Crystal record: Pb2ZnTe3 (P-3m1)

The starting structure is that of PbTe (Fm-3m), with 1/3 of the Pb replaced by Zn in one ordered arrangement.

How was it computed?
Structure relaxed by PBE in the program VASP. Relaxed separately: the machine-learned potential SevenNet-0.

Computing times, on virtual CPUs of a shared server
Method | k-points | One run
PBE (VASP) | 10×10×4 | 2.2 min on 1 CPU
r2SCAN (VASP) | 10×10×4 | 3 min on 12 CPUs
SevenNet-0 | n/a | under 1 s on 1 CPU
One run is the wall time to compute the 6-atom cell from scratch, at fixed geometry with those k-points, plus any analysis of its bands, orbitals and charges, which differs between methods.

A machine-learned potential finds that this structure, once disturbed, distorts and gains at least 44 meV per atom. The density of states is a broadened average over interpolated bands, and can be 20% or more from the value at the Fermi level itself. The orbitals' densities at the program's own Fermi level add up to more than the PBE density of states. Two such values in three are over 10% too low, and some by half.

Where are the atoms?
The crystal is trigonal (P-3m1). Its primitive cell in extended XYZ format, in Å:
6
Lattice="4.4351 0 0 -2.2176 3.8409 0 0 0 11.0449" pbc="T T T"
Zn 0 0 0
Te 0 2.561 9.535
Te 0 0 5.522
Te 2.218 1.28 1.51
Pb 2.218 1.28 7.502
Pb 0 2.561 3.543

What does the calculation predict?
Method | Formation energy (eV/atom) | Volume per atom (Å³) | Density of states at E_F (states/eV per atom)
PBE | −0.294 | 31.36 | 0.06
SevenNet-0 | −0.349 | 31.22 | n/a

It has no band gap in PBE.

What is known of its stability?
At 0 K, SevenNet-0 finds almost no stiffness against one strain.